Relaxed structures: Sc10Sb3As3

One point defect at a time was put into Sc10Sb3As3: Sc-on-As antisite; Sc-on-Sb antisite; Sb interstitial. The perfect cell has 32 atoms. Its lattice was held, and the atoms relaxed.

A neutral Sc-on-As antisite in Sc10Sb3As3 (P-62m), 32-atom cell, relaxed in r2SCAN:
{"group": "Amm2", "cell": {"a": 11.629, "b": 14.2, "c": 8.198}, "sites": [["As", "2a", 0, 0, 0.3808], ["As", "4d", 0, 0.1906, 0.8071], ["As", "4e", 0.5, 0.1898, 0.8125], ["Sb", "4c", 0.2697, 0, 0.5985], ["Sb", "8f", 0.2453, 0.1948, 0.1946], ["Sc", "2a", 0, 0, 0.7498], ["Sc", "2b", 0.5, 0, 0.4021], ["Sc", "2b", 0.5, 0, 0.7747], ["Sc", "4c", 0.2448, 0, 0.2349], ["Sc", "4d", 0, 0.1252, 0.1232], ["Sc", "4e", 0.5, 0.1255, 0.1277], ["Sc", "8f", 0.1202, 0.1625, 0.5016], ["Sc", "8f", 0.2424, 0.1231, 0.8733], ["Sc", "8f", 0.3788, 0.177, 0.5017]]}

A neutral Sc-on-As antisite in Sc10Sb3As3 (P-62m), 32-atom cell, relaxed in PBEsol:
{"group": "Amm2", "cell": {"a": 11.46, "b": 14.067, "c": 8.122}, "sites": [["As", "2a", 0, 0, 0.3827], ["As", "4d", 0, 0.1916, 0.8071], ["As", "4e", 0.5, 0.1913, 0.8094], ["Sb", "4c", 0.2679, 0, 0.5983], ["Sb", "8f", 0.2461, 0.1954, 0.1959], ["Sc", "2a", 0, 0, 0.7503], ["Sc", "2b", 0.5, 0, 0.3997], ["Sc", "2b", 0.5, 0, 0.7743], ["Sc", "4c", 0.2419, 0, 0.2358], ["Sc", "4d", 0, 0.1246, 0.1233], ["Sc", "4e", 0.5, 0.1264, 0.1247], ["Sc", "8f", 0.1201, 0.1631, 0.5016], ["Sc", "8f", 0.2439, 0.1229, 0.8744], ["Sc", "8f", 0.3786, 0.176, 0.502]]}

A neutral Sc-on-Sb antisite in Sc10Sb3As3 (P-62m), 32-atom cell, relaxed in r2SCAN:
{"group": "Amm2", "cell": {"a": 11.629, "b": 14.2, "c": 8.198}, "sites": [["As", "4c", 0.2295, 0, 0.3946], ["As", "8f", 0.2543, 0.1915, 0.8123], ["Sb", "2b", 0.5, 0, 0.6117], ["Sb", "4d", 0, 0.194, 0.1887], ["Sb", "4e", 0.5, 0.1944, 0.1983], ["Sc", "2a", 0, 0, 0.2307], ["Sc", "2a", 0, 0, 0.5848], ["Sc", "2b", 0.5, 0, 0.2481], ["Sc", "4c", 0.2472, 0, 0.761], ["Sc", "4d", 0, 0.1181, 0.8635], ["Sc", "4e", 0.5, 0.1245, 0.8785], ["Sc", "8f", 0.1284, 0.1705, 0.4982], ["Sc", "8f", 0.2523, 0.1238, 0.1261], ["Sc", "8f", 0.3705, 0.1657, 0.5022]]}

A neutral Sc-on-Sb antisite in Sc10Sb3As3 (P-62m), 32-atom cell, relaxed in PBEsol:
{"group": "Amm2", "cell": {"a": 11.46, "b": 14.067, "c": 8.122}, "sites": [["As", "4c", 0.2319, 0, 0.3952], ["As", "8f", 0.2532, 0.1923, 0.8107], ["Sb", "2b", 0.5, 0, 0.6097], ["Sb", "4d", 0, 0.1951, 0.1913], ["Sb", "4e", 0.5, 0.1954, 0.1982], ["Sc", "2a", 0, 0, 0.2321], ["Sc", "2a", 0, 0, 0.5868], ["Sc", "2b", 0.5, 0, 0.2472], ["Sc", "4c", 0.2496, 0, 0.7593], ["Sc", "4d", 0, 0.1185, 0.8663], ["Sc", "4e", 0.5, 0.1237, 0.8785], ["Sc", "8f", 0.1292, 0.1699, 0.4988], ["Sc", "8f", 0.2516, 0.1238, 0.1255], ["Sc", "8f", 0.3704, 0.1657, 0.5017]]}

A neutral Sb interstitial in Sc10Sb3As3 (P-62m), 32-atom cell, relaxed in r2SCAN:
33
Lattice="8.1983 0 0 -4.0992 7.1 0 0 0 11.6288" pbc="T T T"
Sc 2.167 0 0.119
Sc -0.926 1.779 0.116
Sc 3.173 5.321 0.116
Sc 4.207 2.358 1.478
Sc 0.108 4.742 1.478
As 3.22 0 2.877
Sc 6.267 0 2.885
Sc 1.117 1.764 2.877
As -1.461 2.706 2.88
As 2.638 4.394 2.88
Sc -2.982 5.336 2.877
Sc 4.198 2.356 4.261
Sc 0.098 4.744 4.261
Sc 2.098 0 5.682
Sc -0.927 1.757 5.717
Sb 1.69 2.759 5.729
Sb -2.409 4.341 5.729
Sc 3.172 5.343 5.717
Sb 5.09 0 5.765
Sc 4.2 2.421 7.227
Sc 0.101 4.679 7.227
Sc 6.261 0 8.602
Sc 1.076 1.861 8.614
As -1.523 2.775 8.62
As 2.576 4.325 8.62
Sc -3.023 5.239 8.614
Sb 3.281 0 8.658
Sc 4.209 2.424 10.099
Sc 0.11 4.676 10.099
As 0.113 0 10.159
Sb 5.073 0 11.579
Sb 1.72 2.794 11.611
Sb -2.379 4.306 11.611

A neutral Sb interstitial in Sc10Sb3As3 (P-62m), 32-atom cell, relaxed in PBEsol:
33
Lattice="8.1218 0 0 -4.0609 7.0337 0 0 0 11.4595" pbc="T T T"
Sc 2.15 0 0.126
Sc -0.921 1.769 0.106
Sc 3.14 5.265 0.106
Sc 4.167 2.336 1.455
Sc 0.106 4.698 1.455
As 3.207 0 2.835
Sc 6.212 0 2.84
Sc 1.105 1.744 2.835
As -1.455 2.694 2.836
As 2.606 4.339 2.836
Sc -2.956 5.29 2.835
Sc 4.159 2.334 4.197
Sc 0.098 4.7 4.197
Sc 2.069 0 5.6
Sc -0.912 1.732 5.635
Sb 1.683 2.747 5.649
Sb -2.377 4.286 5.649
Sc 3.149 5.302 5.635
Sb 5.027 0 5.684
Sc 4.161 2.397 7.126
Sc 0.1 4.637 7.126
Sb 3.245 0 8.541
Sc 6.198 0 8.473
Sc 1.068 1.85 8.483
As -1.51 2.749 8.508
As 2.551 4.285 8.508
Sc -2.993 5.184 8.483
As 0.116 0 10.008
Sc 4.169 2.402 9.952
Sc 0.108 4.632 9.952
Sb 5.026 0 11.402
Sb 1.704 2.765 11.436
Sb -2.357 4.268 11.436
